Relaxed structures: Cd4HgS5

In Cd4HgS5, every Hg atom was replaced by Be, Mg or Zn. Each began in the structure of Cd4HgS5, and the atoms and the lattice relaxed within its symmetry.

Cd4HgS5 (I-4m2), relaxed in HSE06 (our DFT code):
{"group": "I-4m2", "cell": {"a": 4.168, "c": 29.447}, "sites": [["Cd", "4e", 0, 0, 0.1004], ["Cd", "4e", 0, 0, 0.2999], ["Hg", "2b", 0, 0, 0.5], ["S", "2c", 0, 0.5, 0.25], ["S", "4f", 0, 0.5, 0.0506], ["S", "4f", 0, 0.5, 0.6503]]}

Cd4HgS5 (I-4m2), relaxed in optB88-vdW (VASP):
{"group": "I-4m2", "cell": {"a": 4.195, "c": 29.594}, "sites": [["Cd", "4e", 0, 0, 0.1009], ["Cd", "4e", 0, 0, 0.2997], ["Hg", "2b", 0, 0, 0.5], ["S", "2c", 0, 0.5, 0.25], ["S", "4f", 0, 0.5, 0.0514], ["S", "4f", 0, 0.5, 0.6506]]}

Cd4HgS5 (I-4m2), relaxed in r2SCAN+SOC (our DFT code):
{"group": "I-4m2", "cell": {"a": 4.164, "c": 29.348}, "sites": [["Cd", "4e", 0, 0, 0.1003], ["Cd", "4e", 0, 0, 0.2999], ["Hg", "2b", 0, 0, 0.5], ["S", "2c", 0, 0.5, 0.25], ["S", "4f", 0, 0.5, 0.0506], ["S", "4f", 0, 0.5, 0.6502]]}

Cd4HgS5 (I-4m2), relaxed in CAM-B3LYP (our DFT code):
{"group": "I-4m2", "cell": {"a": 4.174, "c": 29.53}, "sites": [["Cd", "4e", 0, 0, 0.1005], ["Cd", "4e", 0, 0, 0.2998], ["Hg", "2b", 0, 0, 0.5], ["S", "2c", 0, 0.5, 0.25], ["S", "4f", 0, 0.5, 0.0508], ["S", "4f", 0, 0.5, 0.6503]]}

Cd4BeS5 (I-4m2), relaxed in HSE06 (our DFT code):
{"group": "I-4m2", "cell": {"a": 3.957, "c": 29.246}, "sites": [["Be", "2b", 0, 0, 0.5], ["Cd", "4e", 0, 0, 0.089], ["Cd", "4e", 0, 0, 0.3037], ["S", "2c", 0, 0.5, 0.25], ["S", "4f", 0, 0.5, 0.035], ["S", "4f", 0, 0.5, 0.6427]]}

Cd4BeS5 (I-4m2), relaxed in r2SCAN+SOC (our DFT code):
{"group": "I-4m2", "cell": {"a": 3.95, "c": 29.281}, "sites": [["Be", "2b", 0, 0, 0.5], ["Cd", "4e", 0, 0, 0.0891], ["Cd", "4e", 0, 0, 0.3036], ["S", "2c", 0, 0.5, 0.25], ["S", "4f", 0, 0.5, 0.0351], ["S", "4f", 0, 0.5, 0.6427]]}

Cd4BeS5 (I-4m2), relaxed in CAM-B3LYP (our DFT code):
{"group": "I-4m2", "cell": {"a": 3.97, "c": 29.265}, "sites": [["Be", "2b", 0, 0, 0.5], ["Cd", "4e", 0, 0, 0.0894], ["Cd", "4e", 0, 0, 0.3035], ["S", "2c", 0, 0.5, 0.25], ["S", "4f", 0, 0.5, 0.0356], ["S", "4f", 0, 0.5, 0.643]]}

Cd4MgS5 (I-4m2), relaxed in r2SCAN+SOC (our DFT code):
{"group": "I-4m2", "cell": {"a": 4.129, "c": 29.096}, "sites": [["Cd", "4e", 0, 0, 0.0971], ["Cd", "4e", 0, 0, 0.301], ["Mg", "2b", 0, 0, 0.5], ["S", "2c", 0, 0.5, 0.25], ["S", "4f", 0, 0.5, 0.0459], ["S", "4f", 0, 0.5, 0.6481]]}

Cd4MgS5 (I-4m2), relaxed in CAM-B3LYP (our DFT code):
{"group": "I-4m2", "cell": {"a": 4.136, "c": 29.201}, "sites": [["Cd", "4e", 0, 0, 0.0969], ["Cd", "4e", 0, 0, 0.301], ["Mg", "2b", 0, 0, 0.5], ["S", "2c", 0, 0.5, 0.25], ["S", "4f", 0, 0.5, 0.0457], ["S", "4f", 0, 0.5, 0.648]]}

Cd4ZnS5 (I-4m2), relaxed in HSE06 (our DFT code):
{"group": "I-4m2", "cell": {"a": 4.083, "c": 29.157}, "sites": [["Cd", "4e", 0, 0, 0.0945], ["Cd", "4e", 0, 0, 0.3018], ["S", "2c", 0, 0.5, 0.25], ["S", "4f", 0, 0.5, 0.0426], ["S", "4f", 0, 0.5, 0.6464], ["Zn", "2b", 0, 0, 0.5]]}

Cd4ZnS5 (I-4m2), relaxed in optB88-vdW (VASP):
{"group": "I-4m2", "cell": {"a": 4.095, "c": 29.322}, "sites": [["Cd", "4e", 0, 0, 0.0943], ["Cd", "4e", 0, 0, 0.3019], ["S", "2c", 0, 0.5, 0.25], ["S", "4f", 0, 0.5, 0.0422], ["S", "4f", 0, 0.5, 0.6462], ["Zn", "2b", 0, 0, 0.5]]}

Cd4ZnS5 (I-4m2), relaxed in r2SCAN+SOC (our DFT code):
{"group": "I-4m2", "cell": {"a": 4.068, "c": 29.132}, "sites": [["Cd", "4e", 0, 0, 0.0941], ["Cd", "4e", 0, 0, 0.302], ["S", "2c", 0, 0.5, 0.25], ["S", "4f", 0, 0.5, 0.0421], ["S", "4f", 0, 0.5, 0.6461], ["Zn", "2b", 0, 0, 0.5]]}

Cd4ZnS5 (I-4m2), relaxed in CAM-B3LYP (our DFT code):
{"group": "I-4m2", "cell": {"a": 4.087, "c": 29.217}, "sites": [["Cd", "4e", 0, 0, 0.0947], ["Cd", "4e", 0, 0, 0.3018], ["S", "2c", 0, 0.5, 0.25], ["S", "4f", 0, 0.5, 0.0428], ["S", "4f", 0, 0.5, 0.6465], ["Zn", "2b", 0, 0, 0.5]]}

Cd4ZnS5 (I-4m2), relaxed in LDA (SIESTA):
{"group": "I-4m2", "cell": {"a": 4.011, "c": 28.583}, "sites": [["Cd", "4e", 0, 0, 0.0946], ["Cd", "4e", 0, 0, 0.3018], ["S", "2c", 0, 0.5, 0.25], ["S", "4f", 0, 0.5, 0.0426], ["S", "4f", 0, 0.5, 0.6464], ["Zn", "2b", 0, 0, 0.5]]}
